Crystal record: LiLa2TaS4O2 (P1)

This crystal was built from NaLa2TaO6 (R3) by replacing 66.7% of the O by S in an ordered pattern, then replacing Na by Li.

r2SCAN: meta-GGA DFT (our DFT code), gave the structure
HSE06: hybrid DFT (our DFT code), at the r2SCAN geometry
PBEsol: plane-wave DFT (our DFT code), relaxed for itself

Computing times, on virtual CPUs of a shared AMD EPYC server
Method | k-points | One run
r2SCAN (our DFT code) | 5×6×5 | 2.2 min on 1 CPU
PBEsol (our DFT code) | 5×6×5 | 91 s on 1 CPU
r2SCAN+D3(BJ)-ATM (our DFT code) | 5×6×5 | 71 s on 1 CPU
DD-r2SCANH (our DFT code) | 3×3×3 | 84 s on 1 CPU
HSE06 (our DFT code) | 3×3×3 | 1.7 min on 1 CPU
One run is the wall time to compute the 10-atom cell from scratch, at fixed geometry with those k-points, plus any analysis of its bands, orbitals and charges, which differs between methods. One run of DD-r2SCANH (our DFT code) leaves out the run for its permittivity. Semilocal runs correct the energies, forces and stresses of HSE06 (our DFT code) for a coarse k-mesh, and a single run's time leaves them out.

An atom moved by 1.0 Å as the cell relaxed, so its bonds may not be those that it was built with. The cell's proportions changed by 33% as it relaxed. The formation energy's elemental references include the S8 molecule. The HSE06 k-mesh is coarse, which can put its gap about 0.05 eV off.

The crystal is triclinic, P1 (No. 1), with a = 5.997 Å, b = 6.235 Å, c = 6.241 Å, α = 86.5°, β = 70.0°, γ = 67.3°. Its sites are S (0.068, 0.116, 0.707), (0.600, 0.685, 0.820), (0.390, 0.233, 0.173), (0.925, 0.825, 0.292); O (0.775, 0.394, 0.370), (0.234, 0.535, 0.598); Li (0.860, 0.187, 0.116); La (0.438, 0.746, 0.326), (0.543, 0.205, 0.681); Ta (0.983, 0.482, 0.509).

Property | Method and value
Band gap (eV) | r2SCAN gives 1.88, HSE06 gives 2.47, PBEsol gives 1.47
Formation energy (eV/atom) | r2SCAN gives −2.421, PBEsol gives −2.193
Volume per atom (Å³) | r2SCAN gives 20.17, PBEsol gives 19.46
Mean static permittivity | r2SCAN gives 23.7, PBEsol gives 23.9
Bulk modulus (GPa) | PBEsol gives 65

In r2SCAN the gap is indirect; the valence edge is mainly S p; the conduction edge is mainly Ta d. Local-orbital BLYP in the program SIESTA disagrees on the volume per atom, giving 21.65 Å³.

At 0 K, r2SCAN finds no imaginary vibration at the zone centre.